Crystal record: TiHf4AlC2 (P-6m2)

TiHf4AlC2 was built from TiNb4AlC2 (P-6m2; itself made from Nb2AlC by substitution) by replacing Nb by Hf.

How was it computed?
Our DFT code relaxed the cell in r2SCAN, with our DFT code's soft PAW datasets, plane waves to 500 eV, Gaussian smearing of 0.1 eV. A copy was also relaxed with the hybrid HSE06 (our DFT code) and PBEsol (our DFT code).

Computing times, on virtual CPUs of a shared AMD EPYC server
Method | k-points | One run
r2SCAN (our DFT code) | 14×14×3 | 1.8 min on 1 CPU
r2SCAN (VASP) | 14×14×3 | not given
PBEsol (our DFT code) | 14×14×3 | 53 s on 1 CPU
r2SCAN+SOC (our DFT code) | 14×14×3 | 2.4 min on 2 CPUs
TM (VASP) | 14×14×3 | not given
HSE06 (our DFT code) | 11×11×3 | 64 s on 8 CPUs
PBEsol+DMFT (w2dynamics) | 14×14×4 | not given
One run is the wall time to compute the 8-atom cell from scratch, at fixed geometry with those k-points, plus any analysis of its bands, orbitals and charges, which differs between methods. DMFT's k-points and times are for primitive cells, which can have fewer atoms, and one run covers its bands and all the iterations of its loop.

The formation energy's elemental references include diamond-cubic C. HSE06 tends to make a metal's bands too wide and its moments too large, so a GGA is often nearer to measurement. The density of states is a broadened average over interpolated bands, and can be 20% or more from the value at the Fermi level itself.

Where are the atoms?
data_TiHf4AlC2
_symmetry_space_group_name_H-M 'P-6m2'
_symmetry_Int_Tables_number 187
_cell_length_a 3.232
_cell_length_b 3.232
_cell_length_c 14.745
_cell_angle_alpha 90
_cell_angle_beta 90
_cell_angle_gamma 120
loop_
_atom_site_label
_atom_site_fract_x
_atom_site_fract_y
_atom_site_fract_z
C1 0.3333 0.6667 0.2569
Al1 0.6667 0.3333 0.5
Ti1 0 0 0
Hf1 0.6667 0.3333 0.165
Hf2 0 0 0.3394

What is known of its stability?
At 0 K, HSE06 finds no imaginary vibration at the zone centre.

What does the calculation predict?
Formation energy (eV/atom): r2SCAN gives −0.657, HSE06 gives −0.640, PBEsol gives −0.589
Volume per atom (Å³): r2SCAN gives 16.68, HSE06 gives 16.72, PBEsol gives 16.31
Bulk modulus (GPa): HSE06 gives 145, PBEsol gives 141
Density of states at E_F (states/eV per atom): r2SCAN gives 0.36, HSE06 gives 0.24, PBEsol gives 0.40
Shear modulus (GPa): HSE06 gives 111, PBEsol gives 97
Debye temperature from elasticity (K): HSE06 gives 427, PBEsol gives 397

It has no band gap in r2SCAN, and the states at the Fermi level are mainly Hf d and Ti d. It has none in HSE06 either. Dynamical mean-field theory (PBEsol+DMFT in w2dynamics; U = 3.7 eV and J = 0.57 eV on Ti d) describes the paramagnet at 600 K. Such results depend on U and J. The paramagnet is a Fermi liquid. It has a mass enhancement of 1.1 and no large unscreened d moment.